Relaxed structures: Y2Ir3Ga

Films of Y2Ir3Ga with (10-10) faces were cut to different thicknesses. Each has the bulk's composition, and bare surfaces. Indices refer to the conventional cell of the ordered crystal (P63/mmc). The in-plane lattice was held at the bulk's, and all atoms relaxed.

Y2Ir3Ga (P63/mmc), relaxed in PBEsol:
{"group": "P6_3/mmc", "cell": {"a": 5.482, "c": 8.058}, "sites": [["Ga", "2a", 0, 0, 0], ["Ir", "6h", 0.1702, 0.3405, 0.75], ["Y", "4f", "1/3", "2/3", 0.0633]]}

The (10-10) surface of Y2Ir3Ga (P63/mmc), 4.7 Å film, relaxed in r2SCAN:
12
Lattice="5.5311 0 0 0 8.0736 0 0 0 16.2334" pbc="T T F"
Y 0 0.293 6.418
Ir 2.766 2.018 6.353
Y 0 3.743 6.418
Ir 1.269 6.055 7.754
Ir 4.262 6.055 7.754
Ga 2.766 0 8.117
Ga 2.766 4.037 8.117
Ir 1.269 2.018 8.48
Ir 4.262 2.018 8.48
Y 0 4.33 9.816
Y 0 7.78 9.816
Ir 2.766 6.055 9.881

The (10-10) surface of Y2Ir3Ga (P63/mmc), 4.7 Å film, relaxed in PBEsol:
12
Lattice="5.482 0 0 0 8.0581 0 0 0 16.2334" pbc="T T F"
Y 0 0.311 6.441
Ir 2.741 2.015 6.375
Y 0 3.718 6.441
Ir 1.259 6.044 7.733
Ir 4.223 6.044 7.733
Ga 2.741 0 8.117
Ga 2.741 4.029 8.117
Ir 1.259 2.015 8.501
Ir 4.223 2.015 8.501
Y 0 4.34 9.793
Y 0 7.747 9.793
Ir 2.741 6.044 9.858

The (10-10) surface of Y2Ir3Ga (P63/mmc), 9.5 Å film, relaxed in r2SCAN:
24
Lattice="5.5311 0 0 0 8.0736 0 0 0 20.9814" pbc="T T F"
Ir 2.766 2.018 6.431
Y 0 0.369 6.497
Y 0 3.668 6.497
Ir 1.295 6.055 7.579
Ir 4.236 6.055 7.579
Ga 2.766 0.003 7.949
Ga 2.766 4.034 7.949
Ir 1.375 2.018 8.811
Ir 4.156 2.018 8.811
Y 0 4.519 9.757
Ir 2.766 6.055 9.834
Y 0 7.591 9.757
Ir 0 2.018 11.147
Y 2.766 0.483 11.224
Y 2.766 3.554 11.224
Ir 1.39 6.055 12.17
Ir 4.141 6.055 12.17
Ga 0 4.04 13.032
Ga 0 8.071 13.032
Ir 1.471 2.018 13.403
Ir 4.06 2.018 13.403
Y 2.766 4.406 14.484
Y 2.766 7.705 14.484
Ir 0 6.055 14.55

The (10-10) surface of Y2Ir3Ga (P63/mmc), 9.5 Å film, relaxed in PBEsol:
24
Lattice="5.482 0 0 0 8.0581 0 0 0 20.9814" pbc="T T F"
Y 0 0.378 6.541
Ir 2.741 2.015 6.473
Y 0 3.651 6.541
Ir 1.284 6.044 7.586
Ir 4.198 6.044 7.586
Ga 2.741 0.002 7.987
Ga 2.741 4.027 7.987
Ir 1.358 2.015 8.838
Ir 4.124 2.015 8.838
Y 0 4.52 9.763
Ir 2.741 6.044 9.834
Y 0 7.567 9.763
Ir 0 2.015 11.147
Y 2.741 0.491 11.218
Y 2.741 3.538 11.218
Ir 1.383 6.044 12.144
Ir 4.099 6.044 12.144
Ga 0 4.031 12.995
Ga 0 8.056 12.995
Ir 1.457 2.015 13.395
Ir 4.025 2.015 13.395
Y 2.741 4.407 14.44
Y 2.741 7.68 14.44
Ir 0 6.044 14.509

The (10-10) surface of Y2Ir3Ga (P63/mmc), 14.2 Å film, relaxed in r2SCAN:
36
Lattice="5.5311 0 0 0 8.0736 0 0 0 25.7294" pbc="T T F"
Ir 2.766 2.018 6.441
Y 0 0.368 6.457
Y 0 3.669 6.457
Ir 1.294 6.055 7.522
Ir 4.237 6.055 7.522
Ga 2.766 0.006 7.954
Ga 2.766 4.031 7.954
Ir 1.37 2.018 8.82
Ir 4.161 2.018 8.82
Y 0 4.51 9.702
Y 0 7.6 9.702
Ir 2.766 6.055 9.777
Ir 0 2.018 11.189
Y 2.766 0.508 11.257
Y 2.766 3.528 11.257
Ir 1.393 6.055 12.078
Ir 4.139 6.055 12.078
Ga 0 0 12.865
Ga 0 4.037 12.865
Ir 1.393 2.018 13.652
Ir 4.139 2.018 13.652
Y 2.766 4.545 14.473
Ir 0 6.055 14.541
Y 2.766 7.565 14.473
Y 0 0.474 16.027
Ir 2.766 2.018 15.952
Y 0 3.563 16.027
Ir 1.37 6.055 16.909
Ir 4.161 6.055 16.909
Ga 2.766 4.042 17.775
Ga 2.766 8.068 17.775
Ir 1.294 2.018 18.207
Ir 4.237 2.018 18.207
Y 0 4.405 19.272
Ir 2.766 6.055 19.288
Y 0 7.706 19.272

The (10-10) surface of Y2Ir3Ga (P63/mmc), 14.2 Å film, relaxed in PBEsol:
36
Lattice="5.482 0 0 0 8.0581 0 0 0 25.7294" pbc="T T F"
Y 0 0.378 6.524
Ir 2.741 2.015 6.502
Y 0 3.651 6.524
Ir 1.283 6.044 7.552
Ir 4.199 6.044 7.552
Ga 2.741 0.004 8.011
Ga 2.741 4.025 8.011
Ir 1.352 2.015 8.866
Ir 4.13 2.015 8.866
Y 0 4.513 9.733
Y 0 7.574 9.733
Ir 2.741 6.044 9.8
Ir 0 2.015 11.204
Y 2.741 0.514 11.271
Y 2.741 3.515 11.271
Ir 1.385 6.044 12.082
Ir 4.097 6.044 12.082
Ga 0 0 12.865
Ga 0 4.029 12.865
Ir 1.385 2.015 13.647
Ir 4.097 2.015 13.647
Y 2.741 4.543 14.459
Ir 0 6.044 14.526
Y 2.741 7.544 14.459
Ir 2.741 2.015 15.929
Y 0 0.484 15.997
Y 0 3.545 15.997
Ir 1.352 6.044 16.863
Ir 4.13 6.044 16.863
Ga 2.741 4.033 17.719
Ga 2.741 8.054 17.719
Ir 1.283 2.015 18.177
Ir 4.199 2.015 18.177
Y 0 4.407 19.205
Ir 2.741 6.044 19.228
Y 0 7.68 19.205
